Relaxed structures: TaB2

The amount of Ce in TaB2 was varied, by putting it in place of one Ta atom in cells of 24 and 12 atoms. In each cell the atoms and the lattice relaxed.

TaB2 (P6/mmm), relaxed in SOGGA (VASP):
{"group": "P6/mmm", "cell": {"a": 3.086, "c": 3.275}, "sites": [["B", "2d", "1/3", "2/3", 0.5], ["Ta", "1a", 0, 0, 0]]}

Ce substituting for Ta in TaB2 (P6/mmm), 12.5% Ce, relaxed in r2SCAN (our DFT code):
{"group": "P6/mmm", "cell": {"a": 6.22, "c": 6.835}, "sites": [["B", "4h", "1/3", "2/3", 0.2566], ["B", "12o", 0.1689, 0.3377, 0.2583], ["Ce", "1a", 0, 0, 0], ["Ta", "1b", 0, 0, 0.5], ["Ta", "3f", 0, 0.5, 0], ["Ta", "3g", 0, 0.5, 0.5]]}

Ce substituting for Ta in TaB2 (P6/mmm), 12.5% Ce, relaxed in PBEsol (our DFT code):
{"group": "P6/mmm", "cell": {"a": 6.212, "c": 6.77}, "sites": [["B", "4h", "1/3", "2/3", 0.2562], ["B", "12o", 0.1688, 0.3375, 0.2578], ["Ce", "1a", 0, 0, 0], ["Ta", "1b", 0, 0, 0.5], ["Ta", "3f", 0, 0.5, 0], ["Ta", "3g", 0, 0.5, 0.5]]}

Ce substituting for Ta in TaB2 (P6/mmm), 12.5% Ce, relaxed in SOGGA (VASP):
{"group": "P6/mmm", "cell": {"a": 6.214, "c": 6.738}, "sites": [["B", "4h", "1/3", "2/3", 0.256], ["B", "12o", 0.1687, 0.3373, 0.2575], ["Ce", "1a", 0, 0, 0], ["Ta", "1b", 0, 0, 0.5], ["Ta", "3f", 0, 0.5, 0], ["Ta", "3g", 0, 0.5, 0.5]]}

Ce substituting for Ta in TaB2 (P6/mmm), 12.5% Ce, relaxed in r2SCAN+SOC (our DFT code):
{"group": "P6/mmm", "cell": {"a": 6.217, "c": 6.838}, "sites": [["B", "4h", "1/3", "2/3", 0.2567], ["B", "12o", 0.1688, 0.3377, 0.2583], ["Ce", "1a", 0, 0, 0], ["Ta", "1b", 0, 0, 0.5], ["Ta", "3f", 0, 0.5, 0], ["Ta", "3g", 0, 0.5, 0.5]]}

Ce substituting for Ta in TaB2 (P6/mmm), 12.5% Ce, relaxed in HSE06 (our DFT code):
{"group": "P6/mmm", "cell": {"a": 6.216, "c": 6.79}, "sites": [["B", "4h", "1/3", "2/3", 0.2564], ["B", "12o", 0.1688, 0.3376, 0.2574], ["Ce", "1a", 0, 0, 0], ["Ta", "1b", 0, 0, 0.5], ["Ta", "3f", 0, 0.5, 0], ["Ta", "3g", 0, 0.5, 0.5]]}

Ce substituting for Ta in TaB2 (P6/mmm), 25% Ce, relaxed in r2SCAN (our DFT code):
{"group": "Fmmm", "cell": {"a": 6.253, "b": 7.005, "c": 10.956}, "sites": [["B", "16j", 0.25, 0.25, 0.0887], ["B", "16m", 0, 0.2468, 0.331], ["Ce", "4a", 0, 0, 0], ["Ta", "4b", 0, 0, 0.5], ["Ta", "8d", 0.25, 0, 0.25]]}

Ce substituting for Ta in TaB2 (P6/mmm), 25% Ce, relaxed in PBEsol (our DFT code):
{"group": "Fmmm", "cell": {"a": 6.244, "b": 6.928, "c": 10.926}, "sites": [["B", "16j", 0.25, 0.25, 0.0882], ["B", "16m", 0, 0.2469, 0.331], ["Ce", "4a", 0, 0, 0], ["Ta", "4b", 0, 0, 0.5], ["Ta", "8d", 0.25, 0, 0.25]]}

Ce substituting for Ta in TaB2 (P6/mmm), 25% Ce, relaxed in SOGGA (VASP):
{"group": "Fmmm", "cell": {"a": 6.245, "b": 6.89, "c": 10.924}, "sites": [["B", "16j", 0.25, 0.25, 0.0879], ["B", "16m", 0, 0.247, 0.3311], ["Ce", "4a", 0, 0, 0], ["Ta", "4b", 0, 0, 0.5], ["Ta", "8d", 0.25, 0, 0.25]]}

Ce substituting for Ta in TaB2 (P6/mmm), 25% Ce, relaxed in r2SCAN+SOC (our DFT code):
{"group": "Fmmm", "cell": {"a": 6.253, "b": 7.006, "c": 10.949}, "sites": [["B", "16j", 0.25, 0.25, 0.0886], ["B", "16m", 0, 0.2468, 0.331], ["Ce", "4a", 0, 0, 0], ["Ta", "4b", 0, 0, 0.5], ["Ta", "8d", 0.25, 0, 0.25]]}

Ce substituting for Ta in TaB2 (P6/mmm), 25% Ce, relaxed in HSE06 (our DFT code):
{"group": "Fmmm", "cell": {"a": 6.245, "b": 6.945, "c": 10.942}, "sites": [["B", "16j", 0.25, 0.25, 0.0883], ["B", "16m", 0, 0.2474, 0.3311], ["Ce", "4a", 0, 0, 0], ["Ta", "4b", 0, 0, 0.5], ["Ta", "8d", 0.25, 0, 0.25]]}
